Zn2C2P3N (Cc)

Zn2C2P3N was derived from ZnCN2 (I-42d) by replacing 75% of the N by P in an ordered pattern.

Method
The geometry is from HSE06 (VASP, 520 eV cutoff) under symmetry constraints. Values from r2SCAN (VASP) and the machine-learned potential PET-OMAD-S follow a separate relaxation.

Computing times, on virtual CPUs of a shared Intel Xeon server
Method | k-points | One run
HSE06 (VASP) | 3×3×3 | 15 min on 16 CPUs
r2SCAN (VASP) | 6×6×6 | 9.5 min on 16 CPUs
PET-OMAD-S | n/a | under 1 s on 1 CPU
One run is the wall time to compute the 16-atom cell from scratch, at fixed geometry with those k-points, plus any analysis of its bands, orbitals and charges, which differs between methods. Semilocal runs correct the energies, forces and stresses of HSE06 (VASP) for a coarse k-mesh, and a single run's time leaves them out.

The formation energy's elemental references include diamond-cubic C and orthorhombic P. The HSE06 k-mesh is coarse, which can put its gap about 0.1 eV off.

Structure
The crystal is monoclinic (Cc). Its primitive cell in POSCAR format:
Zn2C2P3N
1.0
-4.9297 5.1822 2.9874
5.1822 -4.9297 2.9874
5.484 5.484 -2.5868
C N P Zn
4 2 6 4
Direct
0.4792 0.1555 0.8394
0.3525 0.5506 0.6525
0.3006 0.6025 0.1525
0.9055 0.7292 0.3394
0.6678 0.2874 0.7898
0.0374 0.9178 0.2898
0.0596 0.3446 0.5545
0.5109 0.8904 0.2597
0.7368 0.4736 0.4143
0.2236 0.9868 0.9143
0.0946 0.3096 0.0545
0.6404 0.7609 0.7597
0.9365 0.1061 0.2757
0.3666 0.0819 0.2143
0.8319 0.6166 0.7143
0.8561 0.1865 0.7757

Stability
At 0 K, PET-OMAD-S finds no imaginary vibration at the zone centre. In HSE06 it is unstable against its elements.

Properties
Band gap (eV): HSE06 gives 1.73, r2SCAN gives 1.16
Formation energy (eV/atom): HSE06 gives 0.354, r2SCAN gives 0.282, PET-OMAD-S gives 0.428
Volume per atom (Å³): HSE06 gives 21.12, r2SCAN gives 20.41, PET-OMAD-S gives 19.98
Bulk modulus (GPa): PET-OMAD-S gives 30

In HSE06 the gap is nearly direct.